Relaxed structures: C6H2B2Cl2O4

In C6H2B2Cl2O4 at 2 GPa, every O atom was replaced by S or Se. Each began in the structure of C6H2B2Cl2O4, and the atoms and the lattice relaxed at 2 GPa within its symmetry.

C6H2B2Cl2S4 (P-1), at 2 GPa, relaxed in HSE06+D3 (VASP):
{"group": "P-1", "cell": {"a": 4.916, "b": 6.52, "c": 8.767, "alpha": 102.66, "beta": 105.26, "gamma": 106.39}, "sites": [["B", "2i", 0.4383, 0.6833, 0.7498], ["C", "2i", 0.0704, 0.6869, 0.1393], ["C", "2i", 0.1501, 0.3515, 0.0108], ["C", "2i", 0.2219, 0.5379, 0.1497], ["Cl", "2i", 0.2025, 0.7901, 0.632], ["H", "2i", 0.1237, 0.8309, 0.2458], ["S", "2i", 0.342, 0.1699, 0.0369], ["S", "2i", 0.4979, 0.4297, 0.669]]}

C6H2B2Cl2S4 (P-1), at 2 GPa, relaxed in rVV10 (our DFT code):
{"group": "P-1", "cell": {"a": 4.915, "b": 6.48, "c": 8.633, "alpha": 109.96, "beta": 94.98, "gamma": 107.66}, "sites": [["B", "2i", 0.3163, 0.0706, 0.7487], ["C", "2i", 0.0707, 0.4513, 0.1437], ["C", "2i", 0.0735, 0.3913, 0.8481], ["C", "2i", 0.1424, 0.343, 0.9913], ["Cl", "2i", 0.4317, 0.8432, 0.6309], ["H", "2i", 0.1247, 0.4126, 0.2533], ["S", "2i", 0.1748, 0.245, 0.6627], ["S", "2i", 0.3119, 0.1357, 0.9674]]}

C6H2B2Cl2S4 (P-1), at 2 GPa, relaxed in r2SCAN+D3(BJ) (our DFT code):
{"group": "P-1", "cell": {"a": 4.896, "b": 6.486, "c": 8.66, "alpha": 103.05, "beta": 104.41, "gamma": 107.36}, "sites": [["B", "2i", 0.4326, 0.6774, 0.7497], ["C", "2i", 0.073, 0.691, 0.1414], ["C", "2i", 0.1502, 0.3518, 0.0097], ["C", "2i", 0.2244, 0.542, 0.1507], ["Cl", "2i", 0.1963, 0.784, 0.6324], ["H", "2i", 0.1284, 0.8381, 0.2491], ["S", "2i", 0.3434, 0.1699, 0.0344], ["S", "2i", 0.4904, 0.4201, 0.6663]]}

C6H2B2Cl2S4 (P-1), at 2 GPa, relaxed in r2SCAN+D4 (our DFT code):
{"group": "P-1", "cell": {"a": 4.898, "b": 6.498, "c": 8.664, "alpha": 102.82, "beta": 104.38, "gamma": 107.24}, "sites": [["B", "2i", 0.4332, 0.6779, 0.7498], ["C", "2i", 0.0727, 0.6902, 0.1405], ["C", "2i", 0.1499, 0.3519, 0.01], ["C", "2i", 0.2239, 0.5412, 0.1501], ["Cl", "2i", 0.1961, 0.7841, 0.6324], ["H", "2i", 0.128, 0.8366, 0.2476], ["S", "2i", 0.343, 0.1702, 0.0351], ["S", "2i", 0.4915, 0.4215, 0.6673]]}

C6H2B2Cl2Se4 (P-1), at 2 GPa, relaxed in HSE06+D3 (VASP):
{"group": "P-1", "cell": {"a": 3.921, "b": 7.014, "c": 10.11, "alpha": 81.02, "beta": 87.44, "gamma": 81.25}, "sites": [["B", "2i", 0.2466, 0.7276, 0.3011], ["C", "2i", 0.0405, 0.4882, 0.1369], ["C", "2i", 0.087, 0.6604, 0.9118], ["C", "2i", 0.1251, 0.6492, 0.0486], ["Cl", "2i", 0.3359, 0.8447, 0.4312], ["H", "2i", 0.1571, 0.784, 0.8436], ["Se", "2i", 0.1029, 0.4752, 0.3223], ["Se", "2i", 0.2747, 0.8534, 0.1202]]}

C6H2B2Cl2Se4 (P-1), at 2 GPa, relaxed in rVV10 (our DFT code):
{"group": "P-1", "cell": {"a": 3.88, "b": 7.057, "c": 9.999, "alpha": 80.73, "beta": 85.96, "gamma": 79.9}, "sites": [["B", "2i", 0.2472, 0.7276, 0.3053], ["C", "2i", 0.042, 0.4876, 0.139], ["C", "2i", 0.0857, 0.6609, 0.9088], ["C", "2i", 0.1246, 0.649, 0.0479], ["Cl", "2i", 0.3362, 0.8483, 0.4356], ["H", "2i", 0.1552, 0.7843, 0.8381], ["Se", "2i", 0.1088, 0.4721, 0.3295], ["Se", "2i", 0.2706, 0.8562, 0.1197]]}

C6H2B2Cl2Se4 (P-1), at 2 GPa, relaxed in r2SCAN+D3(BJ) (our DFT code):
{"group": "P-1", "cell": {"a": 3.861, "b": 7.013, "c": 10.057, "alpha": 80.8, "beta": 86.83, "gamma": 80.32}, "sites": [["B", "2i", 0.2456, 0.7274, 0.3024], ["C", "2i", 0.0392, 0.4882, 0.1378], ["C", "2i", 0.089, 0.6603, 0.9105], ["C", "2i", 0.1256, 0.649, 0.0482], ["Cl", "2i", 0.3356, 0.8467, 0.4321], ["H", "2i", 0.1611, 0.7831, 0.8413], ["Se", "2i", 0.1008, 0.4747, 0.3249], ["Se", "2i", 0.2737, 0.8537, 0.1198]]}

C6H2B2Cl2Se4 (P-1), at 2 GPa, relaxed in r2SCAN+D4 (our DFT code):
{"group": "P-1", "cell": {"a": 3.871, "b": 7.02, "c": 10.067, "alpha": 80.88, "beta": 86.88, "gamma": 80.32}, "sites": [["B", "2i", 0.2456, 0.7273, 0.3021], ["C", "2i", 0.0394, 0.4883, 0.1375], ["C", "2i", 0.0884, 0.66, 0.9107], ["C", "2i", 0.1252, 0.6488, 0.0482], ["Cl", "2i", 0.3356, 0.8462, 0.432], ["H", "2i", 0.16, 0.7827, 0.8417], ["Se", "2i", 0.1009, 0.475, 0.3244], ["Se", "2i", 0.2735, 0.8532, 0.1197]]}
